Relaxed structures: TiSn3S7Se

The amount of Sb in a sheet of TiSn3S7Se was varied, by putting it in place of one Sn atom (next to 5 S and 1 Se) in cells of 36 and 24 atoms. In each cell the atoms and the in-plane lattice relaxed.

A sheet of TiSn3S7Se, relaxed in PBE:
12
Lattice="7.3521 0 0 -3.6761 6.3772 0 0 0 16.0599" pbc="T T F"
S 0 2.114 6.515
S 3.676 2.122 6.516
S -1.889 5.324 6.524
S 1.889 5.324 6.524
Ti 0 0.036 7.673
Sn 3.676 0.024 8.032
Sn 1.867 3.161 8.06
Sn 5.486 3.161 8.06
S 1.714 0.981 9.379
S 5.638 0.981 9.379
S 0 4.252 9.458
Se 3.676 4.406 9.569

Sb substituting for Sn (next to 5 S and 1 Se) in a sheet of TiSn3S7Se, 11.1% Sb, relaxed in PBE:
36
Lattice="11.0275 6.3599 0 -11.0442 6.3888 0 0 0 16.0599" pbc="T T F"
S 0.031 2.117 6.541
S 3.653 2.134 6.482
S -5.462 5.327 6.513
S -1.892 5.315 6.548
S 5.446 5.319 6.534
S -3.679 8.482 6.504
S -0.012 8.495 6.506
S 3.663 8.468 6.501
S 7.342 8.49 6.509
S -1.799 11.705 6.496
S 1.767 11.697 6.526
S 1.901 5.289 6.565
Ti -3.69 6.421 7.706
Ti 10.988 6.352 7.706
Ti 3.703 6.471 7.753
Sb 1.854 3.166 8.04
Sn -7.36 6.389 7.987
Sn -0.015 6.394 8.031
Sn 7.344 6.376 8.004
Sn -5.538 9.546 8.018
Sn 1.8 9.541 8.041
Sn -5.493 3.179 8.051
Sn -1.88 3.166 8.068
Sn -1.824 9.532 8.053
S 1.712 1.006 9.357
S 5.383 7.339 9.397
S 9.301 7.331 9.373
S -5.418 7.369 9.357
S -1.972 7.356 9.39
S 1.948 7.364 9.383
S 0.013 4.229 9.493
S -7.365 4.259 9.459
S -3.693 10.626 9.459
Se -3.685 4.41 9.584
Se 3.661 4.374 9.563
Se -0.005 10.797 9.573

Sb substituting for Sn (next to 5 S and 1 Se) in a sheet of TiSn3S7Se, 16.7% Sb, relaxed in PBE:
24
Lattice="0.0045 12.7534 0 -7.3646 -0.0026 0 0 0 16.0599" pbc="T T F"
S -7.338 2.121 6.514
S -3.678 2.157 6.473
S -3.671 8.472 6.516
S -0.006 8.491 6.52
S -5.585 11.695 6.51
S -1.778 11.695 6.488
S -5.448 5.323 6.568
S -1.889 5.319 6.567
Ti -0.027 0.016 7.687
Ti -3.66 6.454 7.76
Sn -3.683 0.007 7.96
Sb -5.502 3.169 8.043
Sn -1.86 3.165 8.038
Sn -5.545 9.539 8.042
Sn -0.001 6.389 8.052
Sn -1.809 9.539 8.051
S -5.658 0.987 9.343
S -1.739 0.975 9.342
S -5.397 7.366 9.397
S -1.964 7.361 9.416
S -3.676 10.635 9.444
S -0.006 4.209 9.506
Se -3.686 4.38 9.583
Se -7.355 10.798 9.562
